Relaxed structures: Ir5Rh4Co

Films of Ir5Rh4Co were cut with (110) or (101) faces. Each has the bulk's composition, and bare surfaces. Indices refer to the conventional cell of the ordered crystal (P4/mmm). On the tetragonal axes of the simpler crystal in which Co and Rh aren't told apart, (110) is of the type {110} and (101) is of the type {501}. The in-plane lattice was held at the bulk's, and all atoms relaxed.

The (110) surface of Ir5Rh4Co (P4/mmm), 7.6 Å film, spin-polarized, relaxed in PBEsol:
40
Lattice="18.7263 0 0 0 3.7915 0 0 0 18.6872" pbc="T T F"
Rh 3.656 1.896 6.536
Rh 7.459 1.896 6.537
Rh 11.267 1.896 6.537
Rh 15.07 1.896 6.536
Ir 1.682 0 6.606
Ir 5.562 0 6.582
Ir 9.363 0 6.579
Ir 13.165 0 6.582
Ir 17.044 0 6.606
Co 0 1.896 6.674
Co 0 0 8.434
Rh 3.666 0 8.373
Rh 7.466 0 8.384
Rh 11.26 0 8.384
Rh 15.061 0 8.373
Ir 1.773 1.896 8.394
Ir 5.556 1.896 8.367
Ir 9.363 1.896 8.367
Ir 13.17 1.896 8.367
Ir 16.953 1.896 8.394
Ir 1.773 0 10.293
Ir 5.556 0 10.32
Ir 9.363 0 10.321
Ir 13.17 0 10.32
Ir 16.953 0 10.293
Co 0 1.896 10.253
Rh 3.666 1.896 10.314
Rh 7.466 1.896 10.303
Rh 11.26 1.896 10.303
Rh 15.061 1.896 10.314
Co 0 0 12.013
Ir 1.682 1.896 12.081
Ir 5.562 1.896 12.105
Ir 9.363 1.896 12.108
Ir 13.165 1.896 12.105
Ir 17.044 1.896 12.081
Rh 3.656 0 12.151
Rh 7.459 0 12.15
Rh 11.267 0 12.15
Rh 15.07 0 12.151

The (110) surface of Ir5Rh4Co (P4/mmm), 7.6 Å film, spin-polarized, relaxed in r2SCAN (doubtful):
40
Lattice="18.8217 0 0 0 3.8142 0 0 0 18.6872" pbc="T T F"
Rh 3.694 1.907 6.519
Rh 7.498 1.907 6.523
Rh 11.323 1.907 6.523
Rh 15.128 1.907 6.519
Ir 1.705 0 6.579
Ir 5.595 0 6.579
Ir 9.411 0 6.566
Ir 13.227 0 6.579
Ir 17.117 0 6.579
Co 0 1.907 6.586
Ir 9.411 1.907 8.349
Rh 3.698 0 8.369
Rh 7.51 0 8.38
Rh 11.312 0 8.38
Rh 15.123 0 8.369
Ir 1.802 1.907 8.367
Ir 5.597 1.907 8.365
Ir 13.225 1.907 8.365
Ir 17.019 1.907 8.367
Co 0 0 8.451
Co 0 1.907 10.236
Ir 1.802 0 10.32
Ir 5.597 0 10.322
Ir 9.411 0 10.338
Ir 13.225 0 10.322
Ir 17.019 0 10.32
Rh 3.698 1.907 10.318
Rh 7.51 1.907 10.307
Rh 11.312 1.907 10.307
Rh 15.123 1.907 10.318
Co 0 0 12.102
Ir 1.705 1.907 12.108
Ir 5.595 1.907 12.108
Ir 9.411 1.907 12.121
Ir 13.227 1.907 12.108
Ir 17.117 1.907 12.108
Rh 3.694 0 12.168
Rh 7.498 0 12.164
Rh 11.323 0 12.164
Rh 15.128 0 12.168

The (101) surface of Ir5Rh4Co (P4/mmm), 10.6 Å film, spin-polarized, relaxed in PBEsol:
40
Lattice="18.9173 0 0 0 2.681 0 0 0 23.1262" pbc="T T F"
Rh 11.116 0 6.659
Ir 1.42 1.34 6.68
Rh 14.905 0 7.18
Ir 5.291 1.34 7.156
Ir 9.103 1.34 7.629
Co 18.519 0 7.745
Rh 3.23 0 8.056
Ir 12.858 1.34 8.082
Rh 7.037 0 8.574
Ir 16.624 1.34 8.63
Rh 10.782 0 9.203
Ir 1.161 1.34 9.22
Rh 14.518 0 9.722
Ir 4.904 1.34 9.699
Co 18.135 0 10.263
Ir 8.663 1.34 10.251
Rh 2.845 0 10.8
Ir 12.441 1.34 10.797
Rh 6.621 0 11.301
Ir 16.25 1.34 11.316
Rh 10.396 0 11.825
Ir 0.768 1.34 11.811
Rh 14.173 0 12.327
Ir 4.576 1.34 12.329
Co 17.8 0 12.863
Ir 8.354 1.34 12.875
Rh 2.499 0 13.404
Ir 12.113 1.34 13.427
Rh 6.235 0 13.923
Ir 15.856 1.34 13.906
Ir 0.394 1.34 14.496
Rh 9.98 0 14.553
Ir 4.16 1.34 15.044
Rh 13.788 0 15.07
Co 17.416 0 15.381
Ir 7.915 1.34 15.497
Rh 2.112 0 15.946
Ir 11.727 1.34 15.97
Ir 15.598 1.34 16.446
Rh 5.902 0 16.467

The (101) surface of Ir5Rh4Co (P4/mmm), 10.6 Å film, spin-polarized, relaxed in r2SCAN (doubtful):
40
Lattice="19.014 0 0 0 2.697 0 0 0 23.1262" pbc="T T F"
Rh 11.172 0 6.642
Ir 1.446 1.349 6.64
Ir 5.329 1.349 7.141
Rh 14.965 0 7.156
Ir 9.156 1.349 7.616
Co 18.613 0 7.694
Rh 3.265 0 8.02
Ir 12.921 1.349 8.07
Rh 7.085 0 8.549
Ir 16.692 1.349 8.594
Rh 10.841 0 9.194
Ir 1.177 1.349 9.196
Rh 14.581 0 9.714
Ir 4.926 1.349 9.693
Co 18.238 0 10.232
Ir 8.704 1.349 10.248
Rh 2.865 0 10.798
Ir 12.502 1.349 10.802
Rh 6.658 0 11.299
Ir 16.329 1.349 11.318
Rh 10.447 0 11.827
Ir 0.776 1.349 11.808
Rh 14.24 0 12.328
Ir 4.602 1.349 12.324
Co 17.881 0 12.894
Ir 8.4 1.349 12.878
Rh 2.524 0 13.412
Ir 12.179 1.349 13.433
Rh 6.263 0 13.932
Ir 15.928 1.349 13.93
Ir 0.413 1.349 14.532
Rh 10.019 0 14.577
Rh 13.84 0 15.106
Ir 4.184 1.349 15.056
Co 17.506 0 15.432
Ir 7.949 1.349 15.51
Rh 2.139 0 15.97
Ir 11.776 1.349 15.985
Rh 5.932 0 16.485
Ir 15.659 1.349 16.486
